Relaxed structures: Ga2PSb

In Ga2PSb, a fraction x of the Ga atoms was replaced by Al. Every composition used one cell of 8 atoms with 4 of these sites, and the atoms and the lattice relaxed.

Ga2PSb (Pmn21), relaxed in r2SCAN (VASP):
{"group": "Pmn2_1", "cell": {"a": 4.081, "b": 7.086, "c": 6.7}, "sites": [["Ga", "2a", 0, 0.0671, 0.9808], ["Ga", "2a", 0, 0.3887, 0.5195], ["P", "2a", 0, 0.0701, 0.6192], ["Sb", "2a", 0, 0.4123, 0.1307]]}

Ga2PSb (Pmn21), relaxed in PBEsol (VASP):
{"group": "Pmn2_1", "cell": {"a": 4.068, "b": 7.069, "c": 6.661}, "sites": [["Ga", "2a", 0, 0.0668, 0.9801], ["Ga", "2a", 0, 0.3869, 0.5208], ["P", "2a", 0, 0.0682, 0.6187], ["Sb", "2a", 0, 0.4121, 0.1306]]}

Ga2PSb (Pmn21), relaxed in PBEsol+D3(BJ) (GPAW):
{"group": "Pmn2_1", "cell": {"a": 4.046, "b": 7.025, "c": 6.627}, "sites": [["Ga", "2a", 0, 0.0676, 0.9809], ["Ga", "2a", 0, 0.3886, 0.5199], ["P", "2a", 0, 0.0676, 0.6192], ["Sb", "2a", 0, 0.4117, 0.1302]]}

Ga2PSb (Pmn21), relaxed in vdW-DF2 (VASP):
{"group": "Pmn2_1", "cell": {"a": 4.248, "b": 7.383, "c": 6.979}, "sites": [["Ga", "2a", 0, 0.0678, 0.9804], ["Ga", "2a", 0, 0.3881, 0.5197], ["P", "2a", 0, 0.071, 0.6184], ["Sb", "2a", 0, 0.4127, 0.1318]]}

Ga2PSb (Pmn21), relaxed in vdW-DF-C09 (SIESTA):
{"group": "Pmn2_1", "cell": {"a": 4.103, "b": 7.128, "c": 6.743}, "sites": [["Ga", "2a", 0, 0.0666, 0.9804], ["Ga", "2a", 0, 0.3889, 0.5196], ["P", "2a", 0, 0.0695, 0.6194], ["Sb", "2a", 0, 0.4113, 0.1308]]}

AlGaPSb (Pm), relaxed in r2SCAN (VASP):
{"group": "Pm", "cell": {"a": 6.715, "b": 4.092, "c": 7.111, "beta": 90.18}, "sites": [["Al", "1a", 0.5207, 0, 0.6117], ["Al", "1a", 0.9807, 0, 0.9353], ["Ga", "1b", 0.0195, 0.5, 0.3883], ["Ga", "1b", 0.4801, 0.5, 0.0671], ["P", "1a", 0.62, 0, 0.9307], ["P", "1b", 0.1187, 0.5, 0.0692], ["Sb", "1a", 0.1298, 0, 0.5879], ["Sb", "1b", 0.6309, 0.5, 0.4098]]}

AlGaPSb (Pm), relaxed in PBEsol (VASP):
{"group": "Pm", "cell": {"a": 6.686, "b": 4.084, "c": 7.095, "beta": 90.2}, "sites": [["Al", "1a", 0.5226, 0, 0.6137], ["Al", "1a", 0.9798, 0, 0.9351], ["Ga", "1b", 0.0205, 0.5, 0.3863], ["Ga", "1b", 0.4791, 0.5, 0.0667], ["P", "1a", 0.6188, 0, 0.9339], ["P", "1b", 0.1188, 0.5, 0.0676], ["Sb", "1a", 0.1297, 0, 0.5874], ["Sb", "1b", 0.6311, 0.5, 0.4093]]}

AlGaPSb (Pm), relaxed in PBEsol+D3(BJ) (GPAW):
{"group": "Pm", "cell": {"a": 6.636, "b": 4.053, "c": 7.031, "beta": 90.28}, "sites": [["Al", "1a", 0.5223, 0, 0.6128], ["Al", "1a", 0.9802, 0, 0.9344], ["Ga", "1b", 0.0198, 0.5, 0.388], ["Ga", "1b", 0.4794, 0.5, 0.0672], ["P", "1a", 0.6203, 0, 0.9334], ["P", "1b", 0.118, 0.5, 0.0659], ["Sb", "1a", 0.1302, 0, 0.5884], ["Sb", "1b", 0.6302, 0.5, 0.41]]}

AlGaPSb (Pm), relaxed in vdW-DF2 (VASP):
{"group": "Pm", "cell": {"a": 6.944, "b": 4.222, "c": 7.335, "beta": 90.31}, "sites": [["Al", "1a", 0.5208, 0, 0.6126], ["Al", "1a", 0.9799, 0, 0.9343], ["Ga", "1b", 0.019, 0.5, 0.3889], ["Ga", "1b", 0.4801, 0.5, 0.0668], ["P", "1a", 0.623, 0, 0.9264], ["P", "1b", 0.1147, 0.5, 0.0677], ["Sb", "1a", 0.1329, 0, 0.5901], ["Sb", "1b", 0.63, 0.5, 0.4132]]}

AlGaPSb (Pm), relaxed in vdW-DF-C09 (SIESTA):
{"group": "Pm", "cell": {"a": 6.744, "b": 4.114, "c": 7.134, "beta": 90.19}, "sites": [["Al", "1a", 0.5211, 0, 0.6115], ["Al", "1a", 0.9803, 0, 0.9349], ["Ga", "1b", 0.0199, 0.5, 0.3884], ["Ga", "1b", 0.4796, 0.5, 0.0672], ["P", "1a", 0.6201, 0, 0.9317], ["P", "1b", 0.1183, 0.5, 0.0677], ["Sb", "1a", 0.1301, 0, 0.5885], ["Sb", "1b", 0.6309, 0.5, 0.4103]]}

Al3GaP2Sb2 (Pm), relaxed in PBEsol (VASP):
{"group": "Pm", "cell": {"a": 6.696, "b": 4.09, "c": 7.121, "beta": 90.09}, "sites": [["Al", "1a", 0.5215, 0, 0.6122], ["Al", "1a", 0.9792, 0, 0.9364], ["Al", "1b", 0.0229, 0.5, 0.3866], ["Ga", "1b", 0.4793, 0.5, 0.066], ["P", "1a", 0.6184, 0, 0.932], ["P", "1b", 0.1191, 0.5, 0.0673], ["Sb", "1a", 0.1293, 0, 0.5915], ["Sb", "1b", 0.6305, 0.5, 0.4081]]}

Al2PSb (Pmn21), relaxed in r2SCAN (VASP):
{"group": "Pmn2_1", "cell": {"a": 4.099, "b": 7.139, "c": 6.726}, "sites": [["Al", "2a", 0, 0.0645, 0.9801], ["Al", "2a", 0, 0.3884, 0.5208], ["P", "2a", 0, 0.0692, 0.6193], ["Sb", "2a", 0, 0.4091, 0.13]]}

Al2PSb (Pmn21), relaxed in PBEsol (VASP):
{"group": "Pmn2_1", "cell": {"a": 4.097, "b": 7.123, "c": 6.703}, "sites": [["Al", "2a", 0, 0.0643, 0.9791], ["Al", "2a", 0, 0.3875, 0.5224], ["P", "2a", 0, 0.0671, 0.6186], ["Sb", "2a", 0, 0.4088, 0.1301]]}

Al2PSb (Pmn21), relaxed in PBEsol+D3(BJ) (GPAW):
{"group": "Pmn2_1", "cell": {"a": 4.056, "b": 7.049, "c": 6.637}, "sites": [["Al", "2a", 0, 0.0644, 0.9791], ["Al", "2a", 0, 0.3879, 0.5224], ["P", "2a", 0, 0.0664, 0.6187], ["Sb", "2a", 0, 0.4084, 0.13]]}

Al2PSb (Pmn21), relaxed in vdW-DF2 (VASP):
{"group": "Pmn2_1", "cell": {"a": 4.195, "b": 7.306, "c": 6.897}, "sites": [["Al", "2a", 0, 0.0651, 0.9799], ["Al", "2a", 0, 0.3885, 0.5204], ["P", "2a", 0, 0.0707, 0.619], ["Sb", "2a", 0, 0.4101, 0.1309]]}

Al2PSb (Pmn21), relaxed in vdW-DF-C09 (SIESTA):
{"group": "Pmn2_1", "cell": {"a": 4.118, "b": 7.155, "c": 6.75}, "sites": [["Al", "2a", 0, 0.065, 0.9796], ["Al", "2a", 0, 0.3887, 0.5213], ["P", "2a", 0, 0.0678, 0.619], ["Sb", "2a", 0, 0.4092, 0.1303]]}
